Relaxed structures: Tl2CO3

One point defect at a time was put into Tl2CO3: O vacancy (site 2 of 2); Tl vacancy (4-fold site); O interstitial. The perfect cell has 36 atoms. Its lattice was held, and the atoms relaxed.

A neutral O vacancy (site 2 of 2) in Tl2CO3 (C2/m), 36-atom cell, relaxed in r2SCAN:
35
Lattice="4.0539 0 -6.4038 6.2747 -8.111 0.0198 -6.2747 -8.111 -0.0198" pbc="T T T"
O 5.546 -12.361 -5.699
C 6.041 -8.079 -5.715
O 5.545 -3.796 -5.7
O -0.649 -9.678 -5.592
O -0.651 -6.48 -5.595
C 5.245 -13.458 -5.076
O 5.832 -9.185 -5.125
O 5.837 -6.975 -5.117
C 5.246 -2.7 -5.076
Tl 1.415 -13.251 -4.823
Tl 1.394 -8.077 -4.849
Tl 1.414 -2.906 -4.823
Tl -2.422 -8.078 -4.5
Tl 3.886 -10.781 -4.38
Tl 3.887 -5.374 -4.376
O 4.575 -13.415 -3.984
O 4.576 -2.744 -3.984
Tl 6.225 -8.08 -2.472
O -0.713 -8.08 -2.388
O 5.48 -10.727 -2.291
O 5.483 -5.433 -2.291
Tl 0.063 -10.732 -1.97
Tl 0.06 -5.424 -1.972
Tl 3.013 -8.079 -1.518
Tl 2.543 -13.583 -1.423
Tl 2.545 -2.574 -1.423
C -1.325 -8.079 -1.263
C -1.387 -13.402 -1.185
C 4.886 -10.867 -1.165
O -1.635 -12.216 -0.721
O -1.633 -9.196 -0.683
O -1.633 -6.96 -0.684
O -1.637 -3.942 -0.72
O 4.527 -9.839 -0.468
O 4.529 -6.319 -0.467

A neutral O vacancy (site 2 of 2) in Tl2CO3 (C2/m), 36-atom cell, relaxed in PBEsol:
35
Lattice="4.0473 0 -6.4015 6.1988 -8.0742 -0.0218 -6.1988 -8.0742 0.0218" pbc="T T T"
C 6.005 -8.042 -5.758
O 5.519 -12.292 -5.71
O 5.518 -3.793 -5.709
O -0.599 -9.631 -5.566
O -0.599 -6.453 -5.566
O 5.8 -9.15 -5.17
O 5.797 -6.93 -5.178
C 5.213 -13.394 -5.091
C 5.213 -2.691 -5.091
Tl 1.453 -13.188 -4.799
Tl 1.452 -8.042 -4.83
Tl 1.455 -2.897 -4.798
Tl -2.359 -8.042 -4.46
Tl 3.854 -10.737 -4.386
Tl 3.853 -5.349 -4.385
O 4.526 -13.353 -4.004
O 4.526 -2.731 -4.003
Tl 6.138 -8.043 -2.544
O -0.671 -8.042 -2.362
O 5.43 -10.679 -2.311
O 5.429 -5.405 -2.31
Tl 0.075 -10.686 -1.966
Tl 0.076 -5.399 -1.966
Tl 3.003 -8.043 -1.54
Tl 2.494 -13.529 -1.429
Tl 2.493 -2.556 -1.429
C -1.366 -13.336 -1.159
C -1.29 -8.042 -1.236
C -1.365 -2.748 -1.159
O -1.608 -12.147 -0.69
O -1.599 -9.163 -0.655
O -1.599 -6.921 -0.654
O -1.607 -3.937 -0.691
O 4.469 -9.794 -0.481
O 4.467 -6.291 -0.481

A neutral Tl vacancy (4-fold site) in Tl2CO3 (C2/m), 36-atom cell, spin-polarized, relaxed in r2SCAN:
35
Lattice="4.0539 0 -6.4038 6.2747 -8.111 0.0198 -6.2747 -8.111 -0.0198" pbc="T T T"
O -0.801 -9.753 -5.792
O 5.695 -9.227 -5.803
O 5.695 -6.995 -5.803
O -0.801 -6.469 -5.792
O 5.684 -12.359 -5.728
O 5.684 -3.863 -5.728
C 5.293 -13.463 -5.16
C 5.41 -8.111 -5.211
C 5.293 -2.759 -5.16
Tl 1.399 -13.545 -4.953
Tl 1.399 -2.677 -4.953
Tl 3.917 -10.7 -4.49
Tl -2.3 -8.111 -4.544
Tl 3.917 -5.522 -4.49
O 4.836 -8.111 -4.066
O -1.549 -10.901 -4.029
O -1.549 -5.321 -4.029
O -0.546 -13.522 -2.337
O -0.546 -2.699 -2.337
O -0.814 -8.111 -2.166
Tl 0.183 -10.991 -2.064
Tl 0.183 -5.231 -2.064
Tl 6.367 -8.111 -1.921
Tl 2.542 -8.111 -1.651
Tl 2.667 -13.634 -1.4
Tl 2.667 -2.588 -1.4
C -1.282 -13.507 -1.287
C -1.282 -2.715 -1.287
C -1.297 -8.111 -0.983
O 4.529 -9.727 -0.772
O 4.529 -6.495 -0.772
O -1.554 -12.379 -0.702
O -1.554 -3.842 -0.702
O -1.533 -9.222 -0.41
O -1.533 -7 -0.41

A neutral Tl vacancy (4-fold site) in Tl2CO3 (C2/m), 36-atom cell, spin-polarized, relaxed in PBEsol:
35
Lattice="4.0473 0 -6.4015 6.1988 -8.0742 -0.0218 -6.1988 -8.0742 0.0218" pbc="T T T"
O 5.671 -9.193 -5.782
O 5.671 -6.956 -5.782
O 5.654 -12.277 -5.744
O -0.699 -9.713 -5.736
O -0.699 -6.435 -5.736
O 5.654 -3.872 -5.744
C 5.265 -13.381 -5.175
C 5.371 -8.074 -5.195
C 5.265 -2.767 -5.175
Tl 1.453 -13.479 -4.902
Tl 1.453 -2.67 -4.902
Tl 3.891 -10.652 -4.514
Tl -2.189 -8.074 -4.46
Tl 3.891 -5.496 -4.514
O 4.765 -8.074 -4.061
O 4.643 -13.351 -4.047
O 4.643 -2.797 -4.047
O -0.576 -13.46 -2.32
O -0.664 -8.074 -2.285
O -0.576 -2.689 -2.32
Tl 0.163 -10.882 -2.001
Tl 0.163 -5.266 -2.001
Tl 6.274 -8.074 -1.916
Tl 2.499 -8.074 -1.626
Tl 2.639 -13.597 -1.41
Tl 2.639 -2.552 -1.41
C -1.281 -13.443 -1.246
C -1.281 -2.706 -1.246
C -1.22 -8.074 -1.122
O -1.56 -12.313 -0.661
O 4.491 -9.675 -0.741
O 4.491 -6.474 -0.741
O -1.56 -3.836 -0.661
O -1.49 -9.192 -0.549
O -1.49 -6.957 -0.549

A neutral O interstitial in Tl2CO3 (C2/m), 36-atom cell, relaxed in r2SCAN:
37
Lattice="4.0539 0 -6.4038 6.2747 -8.111 0.0198 -6.2747 -8.111 -0.0198" pbc="T T T"
O -0.638 -9.688 -5.856
O 5.637 -3.815 -5.836
O 5.517 -12.242 -5.586
O 5.517 -9.372 -5.586
O 5.595 -7.14 -5.588
O -0.679 -6.363 -5.608
C 5.321 -2.696 -5.266
C 5.178 -13.401 -5.051
C 5.178 -8.213 -5.051
Tl 1.602 -2.696 -4.97
Tl 1.472 -13.252 -4.75
Tl 1.472 -8.362 -4.75
Tl 4.118 -10.807 -4.501
Tl -2.315 -8.113 -4.474
Tl 3.96 -5.39 -4.454
O 4.692 -2.696 -4.147
O 4.439 -13.386 -4.005
O 2.157 -10.807 -4.025
O 4.439 -8.228 -4.005
O 5.479 -10.807 -2.557
O -0.685 -8.131 -2.37
O 5.59 -5.372 -2.35
Tl 0.232 -10.807 -2.108
Tl 6.378 -8.057 -1.993
Tl 0.103 -5.446 -2.013
Tl 2.821 -2.696 -1.487
Tl 2.643 -13.589 -1.425
C 4.912 -10.807 -1.396
Tl 2.643 -8.025 -1.425
C -1.279 -13.553 -1.231
C -1.279 -8.061 -1.231
O 4.647 -9.693 -0.803
O -1.628 -3.81 -0.823
O -1.537 -6.902 -0.71
O 4.737 -6.601 -0.69
O -1.608 -12.478 -0.595
O -1.608 -9.136 -0.595

A neutral O interstitial in Tl2CO3 (C2/m), 36-atom cell, relaxed in PBEsol:
37
Lattice="4.0473 0 -6.4015 6.1988 -8.0742 -0.0218 -6.1988 -8.0742 0.0218" pbc="T T T"
O 5.6 -3.805 -5.857
O -0.598 -9.637 -5.835
O 5.501 -12.184 -5.608
O 5.5 -9.332 -5.608
O 5.569 -7.095 -5.616
O -0.63 -6.347 -5.594
C 5.273 -2.684 -5.292
C 5.162 -13.343 -5.071
C 5.162 -8.173 -5.071
Tl 1.661 -2.684 -4.937
Tl 1.504 -13.179 -4.737
Tl 1.504 -8.337 -4.737
Tl 4.123 -10.758 -4.482
Tl -2.263 -8.066 -4.451
Tl 3.936 -5.376 -4.473
O 4.62 -2.684 -4.181
O 4.429 -13.328 -4.013
O 2.162 -10.758 -3.973
O 4.429 -8.189 -4.013
O 5.476 -10.758 -2.55
O -0.656 -8.099 -2.358
O 5.543 -5.343 -2.379
Tl 0.231 -10.758 -2.113
Tl 6.315 -8.012 -2.009
Tl 0.116 -5.43 -1.987
Tl 2.758 -2.684 -1.512
Tl 2.588 -13.516 -1.445
C 4.878 -10.758 -1.398
Tl 2.589 -8 -1.445
C -1.267 -13.483 -1.222
C -1.267 -8.033 -1.222
O 4.601 -9.641 -0.81
O -1.598 -3.801 -0.788
O -1.535 -6.873 -0.7
O 4.663 -6.569 -0.721
O -1.596 -12.403 -0.589
O -1.596 -9.113 -0.59
